Relaxed structures: MnFe3Ni8

Shear strain was applied to MnFe3Ni8 between [001] and [010]. The strain is the decrease of the right angle between them, in hundredths of a radian. Indices refer to the conventional cell of the ordered crystal (Fmmm). On the tetragonal axes of the simpler crystal in which Mn and Ni aren't told apart, [001] is of the type <110> and [010] is of the type <001>. Only the atoms relaxed in the strained cells.

MnFe3Ni8 (Fmmm), +1.5% shear strain between [001] and [010], spin-polarized, relaxed in PBEsol:
{"group": "C2/m", "cell": {"a": 6.986, "b": 4.943, "c": 8.2, "beta": 114.35}, "sites": [["Fe", "2a", 0, 0, 0], ["Fe", "4i", 0.1718, 0.5, 0.343], ["Mn", "2b", 0, 0.5, 0], ["Ni", "4h", 0, 0.2499, 0.5], ["Ni", "4i", 0.1652, 0, 0.3309], ["Ni", "8j", 0.1652, 0.25, 0.8306]]}

MnFe3Ni8 (Fmmm), +1.5% shear strain between [001] and [010], spin-polarized, relaxed in r2SCAN:
{"group": "C2/m", "cell": {"a": 6.911, "b": 5.08, "c": 8.327, "beta": 113.66}, "sites": [["Fe", "2a", 0, 0, 0], ["Fe", "4i", 0.1733, 0.5, 0.3457], ["Mn", "2b", 0, 0.5, 0], ["Ni", "4h", 0, 0.2498, 0.5], ["Ni", "4i", 0.165, 0, 0.3301], ["Ni", "8j", 0.1636, 0.2498, 0.8281]]}

MnFe3Ni8 (Fmmm), +3% shear strain between [001] and [010], spin-polarized, relaxed in PBEsol:
{"group": "C2/m", "cell": {"a": 6.986, "b": 4.943, "c": 8.153, "beta": 113.64}, "sites": [["Fe", "2a", 0, 0, 0], ["Fe", "4i", 0.1721, 0.5, 0.3431], ["Mn", "2b", 0, 0.5, 0], ["Ni", "4h", 0, 0.2499, 0.5], ["Ni", "4i", 0.165, 0, 0.3308], ["Ni", "8j", 0.1652, 0.25, 0.8306]]}

MnFe3Ni8 (Fmmm), +3% shear strain between [001] and [010], spin-polarized, relaxed in r2SCAN:
{"group": "C2/m", "cell": {"a": 6.912, "b": 5.08, "c": 8.28, "beta": 112.94}, "sites": [["Fe", "2a", 0, 0, 0], ["Fe", "4i", 0.1738, 0.5, 0.3458], ["Mn", "2b", 0, 0.5, 0], ["Ni", "4h", 0, 0.2497, 0.5], ["Ni", "4i", 0.1649, 0, 0.33], ["Ni", "8j", 0.1633, 0.2497, 0.8281]]}

MnFe3Ni8 (Fmmm), +4.5% shear strain between [001] and [010], spin-polarized, relaxed in PBEsol:
{"group": "C2/m", "cell": {"a": 6.987, "b": 4.943, "c": 8.106, "beta": 112.93}, "sites": [["Fe", "2a", 0, 0, 0], ["Fe", "4i", 0.1725, 0.5, 0.3432], ["Mn", "2b", 0, 0.5, 0], ["Ni", "4h", 0, 0.2499, 0.5], ["Ni", "4i", 0.1647, 0, 0.3307], ["Ni", "8j", 0.1651, 0.25, 0.8306]]}

MnFe3Ni8 (Fmmm), +4.5% shear strain between [001] and [010], spin-polarized, relaxed in r2SCAN:
{"group": "C2/m", "cell": {"a": 6.913, "b": 5.08, "c": 8.233, "beta": 112.22}, "sites": [["Fe", "2a", 0, 0, 0], ["Fe", "4i", 0.1742, 0.5, 0.3459], ["Mn", "2b", 0, 0.5, 0], ["Ni", "4h", 0, 0.2496, 0.5], ["Ni", "4i", 0.1647, 0, 0.3299], ["Ni", "8j", 0.1629, 0.2495, 0.8281]]}
